Relaxed structures: Sn2Ge5Se2Te5

In Sn2Ge5Se2Te5, one Se atom in 6 (next to 6 Ge) was replaced by S, Sb or I. All runs used one cell of 42 atoms, in which the atoms and the lattice relaxed.

S substituting for Se (next to 6 Ge) in Sn2Ge5Se2Te5 (Cm), 1 in 6, relaxed in r2SCAN:
42
Lattice="-3.9044 -6.2877 0.0024 3.9044 -6.2877 -0.0024 -3.7318 0 24.0311" pbc="T T T"
Te -1.139 -10.484 1.55
Te -1.151 -6.288 1.594
Te -1.139 -2.092 1.55
Ge -2.909 -8.374 3.359
Ge 0.981 -6.288 3.386
Ge -2.909 -4.202 3.359
Se 0.113 -8.382 4.799
Se -3.783 -6.288 4.785
Se 0.113 -4.193 4.799
Sn -1.619 -10.479 6.611
Sn -1.609 -6.288 6.603
Sn -1.619 -2.097 6.611
Te -2.72 -8.383 8.449
Te -2.72 -4.193 8.449
Te 1.181 -6.288 8.452
Ge -0.582 -8.384 10.271
Ge -4.489 -6.288 10.278
Ge -0.582 -4.192 10.271
Te -1.586 -10.479 11.886
Te -1.585 -6.288 11.883
Te -1.586 -2.096 11.886
Ge -3.337 -8.383 13.691
Ge 0.567 -6.288 13.687
Ge -3.337 -4.192 13.691
Te -0.42 -8.387 15.308
Te -4.337 -6.288 15.31
Te -0.42 -4.189 15.308
Sn -2.07 -10.46 17.342
Sn -2.091 -6.288 17.323
Sn -2.07 -2.115 17.342
Te -3.205 -8.365 19.164
Te 0.709 -6.288 19.162
Te -3.205 -4.211 19.164
Ge -1.059 -8.301 20.99
Ge -4.996 -6.288 20.989
Ge -1.059 -4.274 20.99
Se -5.919 -8.409 22.349
S -1.831 -6.288 22.305
Se -5.919 -4.166 22.349
Ge 0.002 -6.288 23.914
Ge -3.935 -8.392 23.989
Ge -3.935 -4.183 23.989

S substituting for Se (next to 6 Ge) in Sn2Ge5Se2Te5 (Cm), 1 in 6, relaxed in PBEsol:
42
Lattice="-3.6843 -6.2516 -0.0544 3.6843 -6.2516 0.0544 -3.1721 0 23.785" pbc="T T T"
Te -1.104 -10.416 1.536
Te -1.104 -2.087 1.536
Te -1.102 -6.252 1.554
Ge -2.611 -8.331 3.264
Ge 1.059 -6.252 3.337
Ge -2.611 -4.172 3.264
Se -3.596 -6.252 4.705
Se 0.086 -8.334 4.761
Se 0.086 -4.169 4.761
Sn -1.376 -10.419 6.491
Sn -1.376 -6.252 6.488
Sn -1.376 -2.084 6.491
Te -2.505 -8.335 8.382
Te 1.18 -6.252 8.437
Te -2.505 -4.168 8.382
Ge -3.971 -6.252 10.099
Ge -0.286 -8.335 10.153
Ge -0.286 -4.169 10.153
Te -1.376 -10.418 11.782
Te -1.376 -6.252 11.782
Te -1.376 -2.085 11.782
Ge -2.838 -8.337 13.504
Ge -2.838 -4.166 13.504
Ge 0.846 -6.252 13.551
Te -3.937 -6.252 15.129
Te -0.247 -8.334 15.175
Te -0.247 -4.169 15.175
Sn -1.675 -10.402 17.15
Sn -1.697 -6.252 17.16
Sn -1.675 -2.101 17.15
Te -2.837 -8.33 19.032
Te -2.837 -4.173 19.032
Te 0.873 -6.252 19.081
Ge -4.326 -6.252 20.746
Ge -0.653 -8.25 20.828
Ge -0.653 -4.253 20.828
Se -5.361 -8.349 22.124
Se -5.361 -4.154 22.124
S -1.543 -6.252 22.159
Ge -3.275 -8.347 23.698
Ge 0.4 -6.252 23.685
Ge -3.275 -4.156 23.698

Sb substituting for Se (next to 6 Ge) in Sn2Ge5Se2Te5 (Cm), 1 in 6, relaxed in r2SCAN:
42
Lattice="-3.8992 -6.2357 0.0012 3.8992 -6.2357 -0.0012 -3.7255 0 24.3551" pbc="T T T"
Ge 3.654 -6.236 0.102
Te -1.132 -6.236 1.63
Te -1.159 -10.39 1.699
Te -1.159 -2.081 1.699
Ge 1.05 -6.236 3.376
Ge -2.929 -8.336 3.477
Ge -2.929 -4.135 3.477
Se 0.131 -8.319 4.902
Se -3.793 -6.236 4.941
Se 0.131 -4.153 4.902
Sn -1.587 -10.389 6.695
Sn -1.598 -6.236 6.722
Sn -1.587 -2.082 6.695
Te 1.214 -6.236 8.548
Te -2.692 -8.315 8.567
Te -2.692 -4.156 8.567
Ge -0.553 -8.313 10.399
Ge -4.448 -6.236 10.391
Ge -0.553 -4.158 10.399
Te -1.56 -10.394 12.011
Te -1.564 -6.236 12.016
Te -1.56 -2.077 12.011
Ge -3.309 -8.308 13.853
Ge 0.598 -6.236 13.863
Ge -3.309 -4.163 13.853
Te -0.429 -8.315 15.458
Te -4.31 -6.236 15.457
Te -0.429 -4.156 15.458
Sn -2.085 -10.419 17.528
Sn -2.085 -2.053 17.528
Sn -2.019 -6.236 17.563
Te -3.189 -8.326 19.328
Te 0.674 -6.236 19.342
Te -3.189 -4.145 19.328
Ge -1.129 -8.353 21.212
Ge -1.129 -4.119 21.212
Ge -4.923 -6.236 21.29
Se -5.876 -8.267 22.652
Sb -2.198 -6.236 22.703
Se -5.876 -4.205 22.652
Ge -3.907 -8.233 24.298
Ge -3.907 -4.239 24.298

Sb substituting for Se (next to 6 Ge) in Sn2Ge5Se2Te5 (Cm), 1 in 6, relaxed in PBEsol:
42
Lattice="-3.6799 -6.2401 -0.0543 3.6799 -6.2401 0.0543 -3.1698 0 23.9965" pbc="T T T"
Ge 3.59 -6.24 0.078
Te -1.109 -10.414 1.64
Te -1.09 -6.24 1.613
Te -1.109 -2.067 1.64
Ge 1.123 -6.24 3.344
Ge -2.614 -8.328 3.36
Ge -2.614 -4.153 3.36
Se 0.095 -8.337 4.838
Se -3.597 -6.24 4.808
Se 0.095 -4.143 4.838
Sn -1.364 -10.392 6.562
Sn -1.357 -6.24 6.577
Sn -1.364 -2.089 6.562
Te -2.491 -8.312 8.468
Te 1.186 -6.24 8.516
Te -2.491 -4.168 8.468
Ge -0.271 -8.313 10.238
Ge -3.953 -6.24 10.186
Ge -0.271 -4.167 10.238
Te -1.368 -10.402 11.868
Te -1.366 -6.24 11.871
Te -1.368 -2.078 11.868
Ge -2.827 -8.318 13.61
Ge -2.827 -4.162 13.61
Ge 0.858 -6.24 13.663
Te -3.927 -6.24 15.213
Te -0.257 -8.332 15.272
Te -0.257 -4.148 15.272
Sn -1.697 -10.418 17.266
Sn -1.651 -6.24 17.28
Sn -1.697 -2.062 17.266
Te -2.821 -8.312 19.109
Te -2.821 -4.168 19.109
Te 0.823 -6.24 19.183
Ge -0.674 -8.379 20.923
Ge -4.333 -6.24 20.934
Ge -0.674 -4.101 20.923
Se -5.339 -8.305 22.318
Se -5.339 -4.176 22.318
Sb -1.749 -6.24 22.372
Ge -3.27 -8.268 23.92
Ge -3.27 -4.212 23.92

I substituting for Se (next to 6 Ge) in Sn2Ge5Se2Te5 (Cm), 1 in 6, relaxed in r2SCAN:
42
Lattice="-3.8849 -6.3137 -0.0011 3.8849 -6.3137 0.0011 -3.7044 0 24.4571" pbc="T T T"
Ge -0.166 -8.454 0.017
Ge -0.166 -4.174 0.017
Ge -3.879 -6.314 0.265
Te -1.122 -6.314 1.627
Te -1.126 -10.537 1.718
Te -1.126 -2.09 1.718
Ge 0.983 -6.314 3.52
Ge -2.909 -8.436 3.555
Ge -2.909 -4.192 3.555
Se 0.098 -8.412 4.946
Se -3.802 -6.314 4.946
Se 0.098 -4.216 4.946
Sn -1.635 -10.524 6.788
Sn -1.648 -6.314 6.792
Sn -1.635 -2.104 6.788
Te -2.748 -8.42 8.641
Te 1.14 -6.314 8.635
Te -2.748 -4.208 8.641
Ge -4.495 -6.314 10.446
Ge -0.613 -8.42 10.453
Ge -0.613 -4.208 10.453
Te -1.604 -10.524 12.084
Te -1.615 -6.314 12.09
Te -1.604 -2.103 12.084
Ge -3.331 -8.414 13.846
Ge -3.331 -4.214 13.846
Ge 0.541 -6.314 13.874
Te -0.434 -8.412 15.534
Te -4.291 -6.314 15.503
Te -0.434 -4.215 15.534
Sn -2.076 -10.564 17.531
Sn -2.019 -6.314 17.453
Sn -2.076 -2.063 17.531
Te -3.134 -8.453 19.426
Te 0.676 -6.314 19.435
Te -3.134 -4.175 19.426
Ge -0.913 -8.752 21.124
Ge -0.913 -3.876 21.124
Ge -4.957 -6.314 21.245
Se -5.789 -8.361 22.715
Se -5.789 -4.267 22.715
I -2.004 -6.314 22.789

I substituting for Se (next to 6 Ge) in Sn2Ge5Se2Te5 (Cm), 1 in 6, relaxed in PBEsol:
42
Lattice="-3.6516 -6.2269 -0.05 3.6516 -6.2269 0.05 -3.174 0 24.3608" pbc="T T T"
Ge -0.123 -8.405 -0.002
Ge -0.123 -4.049 -0.002
Ge -3.476 -6.227 0.068
Te -1.117 -10.421 1.691
Te -1.071 -6.227 1.68
Te -1.117 -2.032 1.691
Ge -2.577 -8.306 3.431
Ge -2.577 -4.147 3.431
Ge 1.101 -6.227 3.537
Se 0.051 -8.303 4.948
Se -3.609 -6.227 4.882
Se 0.051 -4.15 4.948
Sn -1.382 -10.376 6.704
Sn -1.38 -6.227 6.699
Sn -1.382 -2.078 6.704
Te -2.532 -8.302 8.634
Te -2.532 -4.152 8.634
Te 1.113 -6.227 8.68
Ge -3.949 -6.227 10.332
Ge -0.293 -8.307 10.382
Ge -0.293 -4.146 10.382
Te -1.411 -10.381 12.063
Te -1.411 -6.227 12.057
Te -1.411 -2.073 12.063
Ge -2.812 -8.288 13.743
Ge -2.812 -4.166 13.743
Ge 0.83 -6.227 13.806
Te -3.945 -6.227 15.426
Te -0.28 -8.314 15.49
Te -0.28 -4.139 15.49
Sn -1.641 -6.227 17.347
Sn -1.683 -10.386 17.466
Sn -1.683 -2.068 17.466
Te -2.813 -8.264 19.417
Te -2.813 -4.189 19.417
Te 0.74 -6.227 19.484
Ge -0.521 -8.514 21.094
Ge -0.521 -3.94 21.094
Ge -4.406 -6.227 21.156
Se -5.351 -8.293 22.691
I -1.71 -6.227 22.75
Se -5.351 -4.161 22.691
